Relaxed structures: Hf2ZrC2N

Films of Hf2ZrC2N with (11-20) faces were cut to different thicknesses. Each has the bulk's composition, and bare surfaces. The in-plane lattice was held at the bulk's, and all atoms relaxed.

Hf2ZrC2N (P3m1), relaxed in r2SCAN:
{"group": "P3m1", "cell": {"a": 3.273, "c": 8.015}, "sites": [["C", "1b", "1/3", "2/3", 0.832], ["C", "1c", "2/3", "1/3", 0.1722], ["Hf", "1a", 0, 0, 0.0005], ["Hf", "1b", "1/3", "2/3", 0.3284], ["N", "1a", 0, 0, 0.4961], ["Zr", "1c", "2/3", "1/3", 0.6709]]}

The (11-20) surface of Hf2ZrC2N (P3m1), 4.9 Å film, relaxed in r2SCAN:
18
Lattice="8.015 0 0 0 5.6685 0 0 0 16.2505" pbc="T T F"
C 1.378 0.904 6.511
C 6.647 4.728 6.514
Hf 5.31 0.993 6.614
N 4.082 2.756 6.648
Hf 7.986 2.852 6.6
Zr 2.669 4.747 6.584
N 4.034 0.011 8.125
Hf 8.002 0.005 8.125
Zr 2.656 1.891 8.125
C 6.66 1.897 8.125
C 1.32 3.787 8.125
Hf 5.34 3.794 8.125
Hf 5.31 0.993 9.636
N 4.082 2.756 9.602
C 1.378 0.904 9.74
Hf 7.986 2.852 9.65
Zr 2.669 4.747 9.666
C 6.647 4.728 9.736

The (11-20) surface of Hf2ZrC2N (P3m1), 4.9 Å film, relaxed in PBEsol:
18
Lattice="7.955 0 0 0 5.63 0 0 0 16.2505" pbc="T T F"
C 1.34 0.921 6.51
C 6.589 4.715 6.511
Hf 5.27 0.981 6.624
N 4.014 2.793 6.638
Hf 7.941 2.821 6.607
Zr 2.693 4.656 6.607
N 4.008 0.008 8.125
Hf 7.952 0.003 8.125
Zr 2.637 1.857 8.125
C 6.607 1.882 8.125
C 1.318 3.75 8.125
Hf 5.313 3.769 8.125
Hf 5.27 0.981 9.626
N 4.014 2.793 9.612
Hf 7.941 2.821 9.643
Zr 2.693 4.656 9.644
C 1.34 0.921 9.74
C 6.589 4.715 9.74

The (11-20) surface of Hf2ZrC2N (P3m1), 6.5 Å film, relaxed in r2SCAN:
24
Lattice="8.015 0 0 0 5.6685 0 0 0 17.8757" pbc="T T F"
C 1.38 0.936 6.547
Hf 8 2.837 6.62
Zr 2.666 4.731 6.608
C 6.623 4.734 6.567
Hf 5.331 0.962 6.66
N 4.056 2.788 6.705
Hf 0.001 0.004 8.01
Zr 2.641 1.881 8.017
C 6.66 1.894 8.033
C 1.328 3.784 8.016
Hf 5.368 3.792 7.994
N 4.035 5.667 8.01
C 6.66 4.728 9.843
C 1.328 0.949 9.859
Hf 5.368 0.958 9.882
Hf 0.001 2.838 9.866
N 4.035 2.833 9.866
Zr 2.641 4.715 9.859
Hf 5.331 3.796 11.215
N 4.056 5.623 11.171
Hf 8 0.003 11.255
Zr 2.666 1.897 11.268
C 6.623 1.9 11.309
C 1.38 3.77 11.328

The (11-20) surface of Hf2ZrC2N (P3m1), 6.5 Å film, relaxed in PBEsol:
24
Lattice="7.955 0 0 0 5.63 0 0 0 17.8757" pbc="T T F"
C 1.368 0.93 6.559
Hf 7.942 2.816 6.631
Zr 2.66 4.683 6.629
C 6.573 4.705 6.574
Hf 5.287 0.961 6.672
N 4.015 2.781 6.699
Hf 0.001 0.003 8.027
N 4 0 8.034
Zr 2.63 1.865 8.037
C 1.317 3.754 8.036
Hf 5.322 3.768 8.019
C 6.614 1.883 8.052
C 1.317 0.939 9.84
Hf 0.001 2.818 9.849
N 4 2.815 9.842
Zr 2.63 4.679 9.838
C 6.614 4.698 9.824
Hf 5.322 0.953 9.856
Hf 7.942 0.001 11.245
Zr 2.66 1.868 11.247
Hf 5.287 3.776 11.204
N 4.015 5.596 11.177
C 6.573 1.89 11.302
C 1.368 3.745 11.316

The (11-20) surface of Hf2ZrC2N (P3m1), 8.1 Å film, relaxed in r2SCAN:
30
Lattice="8.015 0 0 0 5.6685 0 0 0 19.501" pbc="T T F"
C 1.403 0.911 6.514
C 6.621 4.715 6.517
Hf 7.983 2.85 6.608
Zr 2.669 4.758 6.594
Hf 5.312 0.979 6.657
N 4.082 2.748 6.681
C 1.325 3.787 8.032
N 4.033 0.003 8.069
Hf 8.006 0 8.062
Zr 2.641 1.889 8.058
C 6.664 1.894 8.068
Hf 5.363 3.796 8.064
C 1.335 0.931 9.75
Hf 5.369 0.953 9.75
N 4.041 2.829 9.75
Hf 8.005 2.844 9.75
Zr 2.653 4.732 9.75
C 6.656 4.74 9.75
N 4.033 0.003 11.432
Hf 8.006 0 11.439
Zr 2.641 1.889 11.443
C 6.664 1.894 11.433
Hf 5.363 3.796 11.437
C 1.325 3.787 11.469
Hf 5.312 0.979 12.844
N 4.082 2.748 12.82
Hf 7.983 2.85 12.893
Zr 2.669 4.758 12.906
C 1.403 0.911 12.987
C 6.621 4.715 12.984

The (11-20) surface of Hf2ZrC2N (P3m1), 8.1 Å film, relaxed in PBEsol:
30
Lattice="7.955 0 0 0 5.63 0 0 0 19.501" pbc="T T F"
C 1.378 0.921 6.53
C 6.565 4.698 6.53
Hf 7.934 2.819 6.62
Zr 2.681 4.685 6.624
Hf 5.268 0.973 6.667
N 4.023 2.771 6.688
N 4 0.003 8.085
Zr 2.624 1.866 8.081
C 6.613 1.882 8.081
C 1.318 3.756 8.053
Hf 5.326 3.771 8.088
Hf 7.949 5.629 8.074
C 1.317 0.923 9.75
Hf 5.321 0.946 9.75
N 4.007 2.813 9.75
Hf 7.948 2.821 9.75
Zr 2.643 4.691 9.75
C 6.616 4.708 9.75
N 4 0.003 11.416
Zr 2.624 1.866 11.42
C 6.613 1.882 11.42
C 1.318 3.756 11.448
Hf 5.326 3.771 11.413
Hf 7.949 5.629 11.427
Hf 5.268 0.973 12.834
N 4.023 2.771 12.813
Hf 7.934 2.819 12.881
Zr 2.681 4.685 12.877
C 1.378 0.921 12.971
C 6.565 4.698 12.971

The (11-20) surface of Hf2ZrC2N (P3m1), 9.8 Å film, relaxed in r2SCAN:
36
Lattice="8.015 0 0 0 5.6685 0 0 0 21.1262" pbc="T T F"
C 1.398 0.924 6.504
C 6.616 4.721 6.528
Hf 7.999 2.852 6.604
Zr 2.657 4.752 6.578
Hf 5.309 0.962 6.663
N 4.076 2.755 6.682
Hf 8.013 0.006 8.036
Zr 2.641 1.885 8.04
C 6.66 1.889 8.032
C 1.323 3.783 8.03
Hf 5.363 3.789 8.025
N 4.038 0.006 8.059
C 1.336 0.937 9.756
Hf 5.374 0.943 9.826
Hf 0.01 2.846 9.78
N 4.047 2.839 9.8
Zr 2.637 4.726 9.768
C 6.646 4.734 9.774
Hf 0.01 0.011 11.346
N 4.047 0.005 11.326
Hf 5.374 3.777 11.3
Zr 2.637 1.892 11.358
C 6.646 1.9 11.352
C 1.336 3.772 11.371
C 1.323 0.949 13.096
Hf 5.363 0.954 13.101
N 4.038 2.84 13.067
Hf 8.013 2.84 13.091
Zr 2.641 4.719 13.087
C 6.66 4.723 13.094
N 4.076 5.589 14.444
Hf 7.999 0.018 14.522
Zr 2.657 1.917 14.548
Hf 5.309 3.796 14.463
C 6.616 1.887 14.599
C 1.398 3.758 14.622

The (11-20) surface of Hf2ZrC2N (P3m1), 9.8 Å film, relaxed in PBEsol:
36
Lattice="7.955 0 0 0 5.63 0 0 0 21.1262" pbc="T T F"
C 1.382 0.927 6.529
C 6.563 4.696 6.543
Hf 7.944 2.824 6.626
Zr 2.667 4.693 6.613
Hf 5.261 0.961 6.681
N 4.028 2.761 6.69
N 4.003 0.005 8.094
Hf 7.954 0.003 8.059
Zr 2.627 1.868 8.076
C 6.612 1.878 8.059
C 1.316 3.755 8.055
Hf 5.321 3.765 8.066
C 1.323 0.929 9.758
Hf 5.325 0.938 9.813
Hf 0.005 2.824 9.784
N 4.01 2.818 9.787
Zr 2.63 4.691 9.771
C 6.605 4.701 9.771
Hf 0.005 0.009 11.343
N 4.01 0.003 11.34
Hf 5.325 3.753 11.313
Zr 2.63 1.877 11.355
C 6.605 1.886 11.356
C 1.323 3.744 11.369
N 4.003 2.82 13.033
C 1.316 0.94 13.071
Hf 5.321 0.95 13.06
Hf 7.954 2.818 13.067
Zr 2.627 4.683 13.05
C 6.612 4.693 13.067
Hf 5.261 3.776 14.445
N 4.028 5.576 14.436
Hf 7.944 0.009 14.501
Zr 2.667 1.878 14.513
C 6.563 1.881 14.583
C 1.382 3.742 14.597
